Relaxed structures: NiBiNO

In NiBiNO at 12 GPa, every Ni atom was replaced by Mn or Zn. Each began in the structure of NiBiNO, and the atoms and the lattice relaxed at 12 GPa within its symmetry.

NiBiNO (P4/nmm), at 12 GPa, relaxed in r2SCAN-L (VASP):
{"group": "P4/nmm", "origin": 2, "cell": {"a": 3.684, "c": 7.305}, "sites": [["Bi", "2c", 0.25, 0.25, 0.6794], ["N", "2c", 0.25, 0.25, 0.0878], ["Ni", "2a", 0.25, 0.75, 0], ["O", "2b", 0.25, 0.75, 0.5]]}

NiBiNO (P4/nmm), at 12 GPa, relaxed in LDA (SIESTA):
{"group": "P4/nmm", "origin": 2, "cell": {"a": 3.612, "c": 7.313}, "sites": [["Bi", "2c", 0.25, 0.25, 0.6827], ["N", "2c", 0.25, 0.25, 0.0963], ["Ni", "2a", 0.25, 0.75, 0], ["O", "2b", 0.25, 0.75, 0.5]]}

MnBiNO (P4/nmm), at 12 GPa, spin-polarized, relaxed in r2SCAN (VASP):
{"group": "P4/nmm", "origin": 2, "cell": {"a": 3.795, "c": 7.457}, "sites": [["Bi", "2c", 0.25, 0.25, 0.6712], ["Mn", "2a", 0.25, 0.75, 0], ["N", "2c", 0.25, 0.25, 0.0575], ["O", "2b", 0.25, 0.75, 0.5]]}

MnBiNO (P4/nmm), at 12 GPa, spin-polarized, relaxed in PBEsol (GPAW):
{"group": "P4/nmm", "origin": 2, "cell": {"a": 3.575, "c": 7.58}, "sites": [["Bi", "2c", 0.25, 0.25, 0.6789], ["Mn", "2a", 0.25, 0.75, 0], ["N", "2c", 0.25, 0.25, 0.0908], ["O", "2b", 0.25, 0.75, 0.5]]}

ZnBiNO (P4/nmm), at 12 GPa, relaxed in r2SCAN (VASP):
{"group": "P4/nmm", "origin": 2, "cell": {"a": 3.623, "c": 7.685}, "sites": [["Bi", "2c", 0.25, 0.25, 0.6709], ["N", "2c", 0.25, 0.25, 0.1392], ["O", "2b", 0.25, 0.75, 0.5], ["Zn", "2a", 0.25, 0.75, 0]]}

ZnBiNO (P4/nmm), at 12 GPa, relaxed in PBEsol (GPAW):
{"group": "P4/nmm", "origin": 2, "cell": {"a": 3.603, "c": 7.613}, "sites": [["Bi", "2c", 0.25, 0.25, 0.6728], ["N", "2c", 0.25, 0.25, 0.1416], ["O", "2b", 0.25, 0.75, 0.5], ["Zn", "2a", 0.25, 0.75, 0]]}

ZnBiNO (P4/nmm), at 12 GPa, relaxed in r2SCAN-L (VASP):
{"group": "P4/nmm", "origin": 2, "cell": {"a": 3.627, "c": 7.71}, "sites": [["Bi", "2c", 0.25, 0.25, 0.6708], ["N", "2c", 0.25, 0.25, 0.1409], ["O", "2b", 0.25, 0.75, 0.5], ["Zn", "2a", 0.25, 0.75, 0]]}

ZnBiNO (P4/nmm), at 12 GPa, relaxed in LDA (SIESTA):
{"group": "P4/nmm", "origin": 2, "cell": {"a": 3.598, "c": 7.574}, "sites": [["Bi", "2c", 0.25, 0.25, 0.6749], ["N", "2c", 0.25, 0.25, 0.1414], ["O", "2b", 0.25, 0.75, 0.5], ["Zn", "2a", 0.25, 0.75, 0]]}
